Relaxed structures: Pt3SSe5

In Pt3SSe5, one Pt atom in 12 (site 2 of 3) was replaced by Cr or In. All runs used one cell of 36 atoms, in which the atoms and the lattice relaxed.

Pt3SSe5 (P3m1), relaxed in rev-vdW-DF2 (VASP):
{"group": "P3m1", "cell": {"a": 3.75, "c": 14.888}, "sites": [["Pt", "1b", "1/3", "2/3", 0.0054], ["Pt", "1b", "1/3", "2/3", 0.3263], ["Pt", "1b", "1/3", "2/3", 0.6655], ["S", "1a", 0, 0, 0.2479], ["Se", "1a", 0, 0, 0.5774], ["Se", "1a", 0, 0, 0.9174], ["Se", "1c", "2/3", "1/3", 0.0933], ["Se", "1c", "2/3", "1/3", 0.413], ["Se", "1c", "2/3", "1/3", 0.7537]]}

Cr substituting for Pt (site 2 of 3) in Pt3SSe5 (P3m1), 1 in 12, spin-polarized, relaxed in rev-vdW-DF2 (VASP):
{"group": "P3m1", "cell": {"a": 7.481, "c": 14.946}, "sites": [["Cr", "1a", 0, 0, 0.3223], ["Pt", "1a", 0, 0, 0.0054], ["Pt", "1a", 0, 0, 0.6656], ["Pt", "3d", 0.0001, 0.5, 0.6661], ["Pt", "3d", 0.0001, 0.5001, 0.0048], ["Pt", "3d", 0.0002, 0.5001, 0.3267], ["S", "1b", "1/3", "2/3", 0.2498], ["S", "3d", 0.3337, 0.1669, 0.2476], ["Se", "1b", "1/3", "2/3", 0.5783], ["Se", "1b", "1/3", "2/3", 0.9167], ["Se", "1c", "2/3", "1/3", 0.0924], ["Se", "1c", "2/3", "1/3", 0.4121], ["Se", "1c", "2/3", "1/3", 0.7544], ["Se", "3d", 0.1652, 0.3304, 0.4139], ["Se", "3d", 0.1667, 0.3333, 0.7536], ["Se", "3d", 0.1669, 0.3338, 0.093], ["Se", "3d", 0.3332, 0.1666, 0.9175], ["Se", "3d", 0.3338, 0.1669, 0.5778]]}

In substituting for Pt (site 2 of 3) in Pt3SSe5 (P3m1), 1 in 12, relaxed in rev-vdW-DF2 (VASP):
{"group": "P3m1", "cell": {"a": 7.537, "c": 14.936}, "sites": [["In", "1a", 0, 0, 0.3186], ["Pt", "1a", 0, 0, 0.0039], ["Pt", "1a", 0, 0, 0.6666], ["Pt", "3d", 0.001, 0.5005, 0.0025], ["Pt", "3d", 0.5002, 0.0004, 0.3279], ["Pt", "3d", 0.5004, 0.0009, 0.668], ["S", "1b", "1/3", "2/3", 0.2504], ["S", "3d", 0.3595, 0.1798, 0.2431], ["Se", "1b", "1/3", "2/3", 0.581], ["Se", "1b", "1/3", "2/3", 0.9142], ["Se", "1c", "2/3", "1/3", 0.0887], ["Se", "1c", "2/3", "1/3", 0.4139], ["Se", "1c", "2/3", "1/3", 0.7565], ["Se", "3d", 0.1668, 0.3336, 0.7538], ["Se", "3d", 0.1673, 0.3347, 0.0903], ["Se", "3d", 0.1759, 0.3517, 0.4196], ["Se", "3d", 0.3334, 0.1667, 0.9168], ["Se", "3d", 0.3345, 0.1672, 0.5802]]}
